Crystal record: SrCd2F6 (P-31m)

SrCd2F6 was modelled from SrZn2F6 (P-31m) by replacing Zn by Cd.

Method
The geometry is from HSE06 (our DFT code, 420 eV cutoff) under symmetry constraints. Single-point runs followed with G0W0@r2SCAN (VASP). Values from r2SCAN (our DFT code) follow a separate relaxation.

Computing times, on virtual CPUs of a shared AMD EPYC server
Method | k-points | One run
HSE06 (our DFT code) | 6×6×5 | 46 s on 4 CPUs
r2SCAN (our DFT code) | 6×6×5 | 30 s on 1 CPU
GLLB-SC (GPAW) | 6×6×5 | not given
DD-RSH-CAM (our DFT code) | 3×3×3 | 51 s on 1 CPU
G0W0@r2SCAN (VASP) | 3×3×3 | not given
evGW0@r2SCAN (VASP) | 3×3×3 | not given
G0W0+BSE (VASP) | 4×4×4 | not given
One run is the wall time to compute the 9-atom cell from scratch, at fixed geometry with those k-points, plus any analysis of its bands, orbitals and charges, which differs between methods. One run of DD-RSH-CAM (our DFT code) leaves out the run for its permittivity. The time of a method with +BSE in its name includes its semilocal bands and screening, but not the run whose gap it borrows.

The G0W0@r2SCAN gap is rough, as its basis and k-mesh aren't fully converged.

Properties
Band gap (eV): HSE06 gives 6.13, G0W0@r2SCAN gives 7.50, r2SCAN gives 4.76
Formation energy (eV/atom): HSE06 gives −2.874, r2SCAN gives −3.001
Volume per atom (Å³): HSE06 gives 16.85, r2SCAN gives 16.60
Harmonic-mean electron mass (m_e): r2SCAN gives 0.554
Harmonic-mean hole mass (m_e): r2SCAN gives 3.68

In HSE06 the gap is indirect. The self-consistent evGW0@r2SCAN in the program VASP gives a band gap of 7.90 eV. The hybrid DD-RSH-CAM in our DFT code disagrees on the band gap, giving 10.24 eV. Excitons were added by the Bethe-Salpeter equation (G0W0+BSE, in VASP), on PBEsol bands moved rigidly to the gap of G0W0@r2SCAN. In tests, such excitons' binding energies lay up to 35% above those of published calculations. The ions are held still. In a polar crystal their screening weakens the real binding, at times severalfold if it is well under 1 eV. The equation's k-mesh and limited bands can put its refractive index 5% off, or 10% near the absorption edge. Too narrow a borrowed gap puts the excitons too low by as much, and an index too high. In G0W0+BSE, the lowest direct exciton's binding energy is 1.63 eV, the lowest bright exciton's energy is 6.46 eV and the mean refractive index at 589 nm is 1.51. The binding energy counts from the smallest direct gap, and that exciton is dark or weak.

Stability
At 0 K, HSE06 finds no imaginary vibration at the zone centre.

Structure
The crystal is trigonal (P-31m). Its primitive cell in extended XYZ format, in Å:
9
Lattice="5.0631 0 -2.9232 -5.0631 0 -2.9232 0 5.1225 0" pbc="T T T"
F 1.742 1.402 -1.006
F 3.321 3.72 -1.918
F -1.742 1.402 -1.006
F -3.321 3.72 -1.918
F 0 1.402 -3.835
F 0 3.72 -2.011
Cd -1.688 2.561 -2.923
Cd 1.688 2.561 -2.923
Sr 0 0 0

Sr has 6 F at 2.45 Å; Cd has 6 F at 2.24 Å.